Relaxed structures: TiFe2Al

Biaxial strain was applied to TiFe2Al in the (100) plane. Positive strain is tensile. The atoms and the rest of the lattice relaxed, so that the only stress is the imposed one.

TiFe2Al (P4/mmm), spin-polarized, relaxed in PBEsol (our DFT code):
{"group": "P4/mmm", "cell": {"a": 2.893, "c": 5.719}, "sites": [["Al", "1a", 0, 0, 0], ["Fe", "2h", 0.5, 0.5, 0.2495], ["Ti", "1b", 0, 0, 0.5]]}

TiFe2Al (P4/mmm), spin-polarized, relaxed in vdW-DF2 (VASP):
{"group": "P4/mmm", "cell": {"a": 2.971, "c": 5.858}, "sites": [["Al", "1a", 0, 0, 0], ["Fe", "2h", 0.5, 0.5, 0.2475], ["Ti", "1b", 0, 0, 0.5]]}

TiFe2Al (P4/mmm), spin-polarized, relaxed in LDA (CP2K):
{"group": "P4/mmm", "cell": {"a": 2.861, "c": 5.646}, "sites": [["Al", "1a", 0, 0, 0], ["Fe", "2h", 0.5, 0.5, 0.2487], ["Ti", "1b", 0, 0, 0.5]]}

TiFe2Al (P4/mmm), -0.75% biaxial strain in the (100) plane, spin-polarized, relaxed in PBEsol (our DFT code):
{"group": "Pmmm", "cell": {"a": 2.872, "b": 2.911, "c": 5.676}, "sites": [["Al", "1a", 0, 0, 0], ["Fe", "2t", 0.5, 0.5, 0.2491], ["Ti", "1c", 0, 0, 0.5]]}

TiFe2Al (P4/mmm), -0.75% biaxial strain in the (100) plane, spin-polarized, relaxed in vdW-DF2 (VASP):
{"group": "Pmmm", "cell": {"a": 2.948, "b": 2.987, "c": 5.814}, "sites": [["Al", "1a", 0, 0, 0], ["Fe", "2t", 0.5, 0.5, 0.2471], ["Ti", "1c", 0, 0, 0.5]]}

TiFe2Al (P4/mmm), -0.75% biaxial strain in the (100) plane, spin-polarized, relaxed in r2SCAN (our DFT code):
{"group": "Pmmm", "cell": {"a": 2.891, "b": 2.939, "c": 5.686}, "sites": [["Al", "1a", 0, 0, 0], ["Fe", "2t", 0.5, 0.5, 0.2481], ["Ti", "1c", 0, 0, 0.5]]}

TiFe2Al (P4/mmm), -1.5% biaxial strain in the (100) plane, spin-polarized, relaxed in PBEsol (our DFT code):
{"group": "Pmmm", "cell": {"a": 2.85, "b": 2.929, "c": 5.633}, "sites": [["Al", "1a", 0, 0, 0], ["Fe", "2t", 0.5, 0.5, 0.2488], ["Ti", "1c", 0, 0, 0.5]]}

TiFe2Al (P4/mmm), -1.5% biaxial strain in the (100) plane, spin-polarized, relaxed in vdW-DF2 (VASP):
{"group": "Pmmm", "cell": {"a": 2.925, "b": 3.005, "c": 5.771}, "sites": [["Al", "1a", 0, 0, 0], ["Fe", "2t", 0.5, 0.5, 0.2467], ["Ti", "1c", 0, 0, 0.5]]}

TiFe2Al (P4/mmm), -1.5% biaxial strain in the (100) plane, spin-polarized, relaxed in r2SCAN (our DFT code):
{"group": "Pmmm", "cell": {"a": 2.869, "b": 2.961, "c": 5.643}, "sites": [["Al", "1a", 0, 0, 0], ["Fe", "2t", 0.5, 0.5, 0.2477], ["Ti", "1c", 0, 0, 0.5]]}

TiFe2Al (P4/mmm), -2.25% biaxial strain in the (100) plane, spin-polarized, relaxed in PBEsol (our DFT code):
{"group": "Pmmm", "cell": {"a": 2.828, "b": 2.949, "c": 5.59}, "sites": [["Al", "1a", 0, 0, 0], ["Fe", "2t", 0.5, 0.5, 0.2484], ["Ti", "1c", 0, 0, 0.5]]}

TiFe2Al (P4/mmm), -2.25% biaxial strain in the (100) plane, spin-polarized, relaxed in vdW-DF2 (VASP):
{"group": "Pmmm", "cell": {"a": 2.903, "b": 3.025, "c": 5.727}, "sites": [["Al", "1a", 0, 0, 0], ["Fe", "2t", 0.5, 0.5, 0.2464], ["Ti", "1c", 0, 0, 0.5]]}

TiFe2Al (P4/mmm), -2.25% biaxial strain in the (100) plane, spin-polarized, relaxed in r2SCAN (our DFT code):
{"group": "Pmmm", "cell": {"a": 2.848, "b": 2.982, "c": 5.6}, "sites": [["Al", "1a", 0, 0, 0], ["Fe", "2t", 0.5, 0.5, 0.2473], ["Ti", "1c", 0, 0, 0.5]]}

TiFe2Al (P4/mmm), -2.25% biaxial strain in the (100) plane, spin-polarized, relaxed in LDA (CP2K):
{"group": "Pmmm", "cell": {"a": 2.796, "b": 2.914, "c": 5.519}, "sites": [["Al", "1a", 0, 0, 0], ["Fe", "2t", 0.5, 0.5, 0.2477], ["Ti", "1c", 0, 0, 0.5]]}

TiFe2Al (P4/mmm), -2.25% biaxial strain in the (100) plane, other dimensions held, spin-polarized, relaxed in PBEsol (our DFT code):
{"group": "Pmmm", "cell": {"a": 2.828, "b": 2.893, "c": 5.59}, "sites": [["Al", "1a", 0, 0, 0], ["Fe", "2t", 0.5, 0.5, 0.2484], ["Ti", "1c", 0, 0, 0.5]]}

TiFe2Al (P4/mmm), -2.25% biaxial strain in the (100) plane, other dimensions held, spin-polarized, relaxed in vdW-DF2 (VASP):
{"group": "Pmmm", "cell": {"a": 2.903, "b": 2.97, "c": 5.727}, "sites": [["Al", "1a", 0, 0, 0], ["Fe", "2t", 0.5, 0.5, 0.2464], ["Ti", "1c", 0, 0, 0.5]]}

TiFe2Al (P4/mmm), -2.25% biaxial strain in the (100) plane, other dimensions held, spin-polarized, relaxed in r2SCAN (our DFT code):
{"group": "Pmmm", "cell": {"a": 2.848, "b": 2.913, "c": 5.6}, "sites": [["Al", "1a", 0, 0, 0], ["Fe", "2t", 0.5, 0.5, 0.2475], ["Ti", "1c", 0, 0, 0.5]]}
